Relaxed structures: CrAl5

In CrAl5, one Cr atom in 6 was replaced by Mn or Fe. All runs used one cell of 36 atoms, in which the atoms and the lattice relaxed.

Mn substituting for Cr in CrAl5 (P6322), 1 in 6, spin-polarized, relaxed in PBE (VASP):
{"group": "P321", "cell": {"a": 8.359, "c": 8.747}, "sites": [["Al", "1a", 0, 0, 0], ["Al", "2d", "1/3", "2/3", 0.9998], ["Al", "3e", 0, 0.3334, 0], ["Al", "3f", 0, 0.333, 0.5], ["Al", "3f", 0, 0.6662, 0.5], ["Al", "6g", 0.1052, 0.8863, 0.7496], ["Al", "6g", 0.114, 0.5614, 0.7497], ["Al", "6g", 0.2191, 0.7715, 0.2501], ["Cr", "2d", "1/3", "2/3", 0.5001], ["Cr", "3e", 0, 0.6653, 0], ["Mn", "1b", 0, 0, 0.5]]}

Fe substituting for Cr in CrAl5 (P6322), 1 in 6, spin-polarized, relaxed in PBE (VASP):
{"group": "P321", "cell": {"a": 8.355, "c": 8.749}, "sites": [["Al", "1a", 0, 0, 0], ["Al", "2d", "1/3", "2/3", 0.9999], ["Al", "3e", 0, 0.3334, 0], ["Al", "3f", 0, 0.3332, 0.5], ["Al", "3f", 0, 0.6653, 0.5], ["Al", "6g", 0.1046, 0.886, 0.7498], ["Al", "6g", 0.1142, 0.5616, 0.7497], ["Al", "6g", 0.2187, 0.7712, 0.2503], ["Cr", "2d", "1/3", "2/3", 0.5003], ["Cr", "3e", 0, 0.6636, 0], ["Fe", "1b", 0, 0, 0.5]]}
